Relaxed structures: Ti2TaNbCo8

A uniaxial stress strained Ti2TaNbCo8 along [11-20]. Positive strain is tensile. The atoms and the rest of the lattice relaxed, so that the only stress is the imposed one.

Ti2TaNbCo8 (R3m), +1.5% uniaxial strain along [11-20], relaxed in PBEsol (VASP):
{"group": "Cm", "cell": {"a": 8.039, "b": 4.732, "c": 8.038, "beta": 109.34}, "sites": [["Co", "2a", 0.0605, 0, 0.6885], ["Co", "2a", 0.0642, 0.5, 0.1858], ["Co", "2a", 0.3122, 0.5, 0.4377], ["Co", "2a", 0.3123, 0, 0.9378], ["Co", "4b", 0.3127, 0.252, 0.1877], ["Co", "4b", 0.3128, 0.2525, 0.6877], ["Nb", "2a", 0.1204, 0.5, 0.8627], ["Ta", "2a", 0.0043, 0, 0.0115], ["Ti", "2a", 0.1292, 0, 0.3896], ["Ti", "2a", 0.4958, 0, 0.4856]]}

Ti2TaNbCo8 (R3m), +3% uniaxial strain along [11-20], relaxed in PBEsol (VASP):
{"group": "Cm", "cell": {"a": 8.006, "b": 4.802, "c": 8.006, "beta": 109.21}, "sites": [["Co", "2a", 0.0598, 0, 0.6888], ["Co", "2a", 0.0649, 0.5, 0.1834], ["Co", "2a", 0.311, 0.5, 0.4376], ["Co", "2a", 0.3114, 0, 0.9378], ["Co", "4b", 0.3122, 0.2526, 0.6879], ["Co", "4b", 0.3143, 0.2521, 0.1886], ["Nb", "2a", 0.1199, 0.5, 0.863], ["Ta", "2a", 0.005, 0, 0.0112], ["Ti", "2a", 0.1286, 0, 0.3901], ["Ti", "2a", 0.4963, 0, 0.4851]]}

Ti2TaNbCo8 (R3m), +4.5% uniaxial strain along [11-20], relaxed in PBEsol (VASP):
{"group": "Cm", "cell": {"a": 7.973, "b": 4.872, "c": 7.968, "beta": 108.97}, "sites": [["Co", "2a", 0.061, 0, 0.6737], ["Co", "2a", 0.0639, 0.5, 0.1712], ["Co", "2a", 0.2963, 0.5, 0.4376], ["Co", "2a", 0.2983, 0, 0.9378], ["Co", "4b", 0.3199, 0.2527, 0.6948], ["Co", "4b", 0.3202, 0.2524, 0.1947], ["Nb", "2a", 0.1209, 0.5, 0.8653], ["Ta", "2a", 0.0054, 0, 0.0094], ["Ti", "2a", 0.1267, 0, 0.3896], ["Ti", "2a", 0.4975, 0, 0.4862]]}

Ti2TaNbCo8 (R3m), +4.5% uniaxial strain along [11-20], other dimensions held, relaxed in PBEsol (VASP):
{"group": "Cm", "cell": {"a": 8.075, "b": 4.872, "c": 8.072, "beta": 109.48}, "sites": [["Co", "2a", 0.0586, 0, 0.6905], ["Co", "2a", 0.066, 0.5, 0.1815], ["Co", "2a", 0.3109, 0.5, 0.4376], ["Co", "2a", 0.3113, 0, 0.9379], ["Co", "4b", 0.3109, 0.2532, 0.6881], ["Co", "4b", 0.3157, 0.2526, 0.1885], ["Nb", "2a", 0.1192, 0.5, 0.8626], ["Ta", "2a", 0.0058, 0, 0.0115], ["Ti", "2a", 0.1286, 0, 0.3917], ["Ti", "2a", 0.4963, 0, 0.4835]]}
